Relaxed structures: Ni2AuZn

In Ni2AuZn, a fraction x of the Zn atoms was replaced by Cu. Every composition used one cell of 12 atoms with 3 of these sites, and the atoms and the lattice relaxed.

Ni2AuZn (C2/m), spin-polarized, relaxed in PBEsol:
{"group": "C2/m", "cell": {"a": 5.306, "b": 5.306, "c": 3.593, "beta": 90.01}, "sites": [["Au", "2a", 0, 0, 0], ["Ni", "4f", 0.25, 0.25, 0.5], ["Zn", "2b", 0, 0.5, 0]]}

Ni2AuZn (C2/m), spin-polarized, relaxed in r2SCAN:
{"group": "C2/m", "cell": {"a": 5.319, "b": 5.318, "c": 3.628, "beta": 90.03}, "sites": [["Au", "2a", 0, 0, 0], ["Ni", "4f", 0.25, 0.25, 0.5], ["Zn", "2b", 0, 0.5, 0]]}

Ni6Au3Zn2Cu (C2/m), spin-polarized, relaxed in r2SCAN (doubtful):
{"group": "C2/m", "cell": {"a": 8.995, "b": 5.289, "c": 6.424, "beta": 91.53}, "sites": [["Au", "2d", 0, 0.5, 0.5], ["Au", "4i", 0.1656, 0, 0.1682], ["Cu", "2c", 0, 0, 0.5], ["Ni", "4f", 0.25, 0.25, 0.5], ["Ni", "8j", 0.0837, 0.2491, 0.8325], ["Zn", "4i", 0.1662, 0.5, 0.1653]]}

Ni6Au3ZnCu2 (C2/m), spin-polarized, relaxed in r2SCAN (doubtful):
{"group": "C2/m", "cell": {"a": 9.009, "b": 5.243, "c": 6.41, "beta": 90.73}, "sites": [["Au", "2a", 0, 0, 0], ["Au", "4i", 0.1678, 0.5, 0.6652], ["Cu", "4i", 0.1671, 0, 0.6675], ["Ni", "4e", 0.25, 0.25, 0], ["Ni", "8j", 0.0828, 0.2494, 0.3343], ["Zn", "2b", 0, 0.5, 0]]}

Ni2AuCu (C2/m), spin-polarized, relaxed in PBEsol:
{"group": "C2/m", "cell": {"a": 5.179, "b": 5.182, "c": 3.659, "beta": 90.03}, "sites": [["Au", "2a", 0, 0, 0], ["Cu", "2b", 0, 0.5, 0], ["Ni", "4f", 0.25, 0.25, 0.5]]}
